Ca3PVO7 (I4mm)

This crystal was built from Ca3SbVO7 (I4mm; itself made from Sr3Ru2O7 by substitution) by replacing Sb by P.

How was it computed?
We optimised the atoms and lattice with plane-wave PBE in VASP, keeping the symmetry. For comparison we relaxed it with the machine-learned potential PET-OMat-S.

Computing times, on virtual CPUs of a shared server
Method | k-points | One run
PBE (VASP) | 7×7×7 | 2.5 min on 4 CPUs
PET-OMat-S | n/a | under 1 s on 1 CPU
One run is the wall time to compute the 12-atom cell from scratch, at fixed geometry with those k-points, plus any analysis of its bands, orbitals and charges, which differs between methods.

A machine-learned potential finds that this structure, once disturbed, distorts and gains at least 206 meV per atom. The density of states is a broadened average over interpolated bands, and can be 20% or more from the value at the Fermi level itself. PBE often misses the gap of magnetic compounds like this one. The formation energy's elemental references include orthorhombic P. The spins were started parallel, and another order may lie lower.

Where are the atoms?
{"space_group": "I4mm (No. 107)", "abc_angstrom": [3.762, 3.762, 19.243], "angles": [90, 90, 90], "sites": [["O", "4b", 0, 0.5, 0.0949], ["O", "4b", 0, 0.5, 0.401], ["O", "2a", 0, 0, 0.2026], ["O", "2a", 0, 0, 0.9871], ["O", "2a", 0, 0, 0.8117], ["Ca", "2a", 0, 0, 0.5021], ["Ca", "2a", 0, 0, 0.3178], ["Ca", "2a", 0, 0, 0.6857], ["V", "2a", 0, 0, 0.0999], ["P", "2a", 0, 0, 0.9013]]}

What does the calculation predict?
Property | PBE | PET-OMat-S
Formation energy (eV/atom) | −2.491 | n/a
Spin moment per atom (μB) | 0.13 | n/a
Volume per atom (Å³) | 11.35 | 11.59
Density of states within 0.4 eV of E_F (states/eV per atom) | 0.19 | n/a

It has no band gap in PBE, and the states at the Fermi level are mainly V d.

What is known of its stability?
At 0 K, PET-OMat-S finds it unstable, with imaginary vibration at the zone centre (down to 501i cm⁻¹).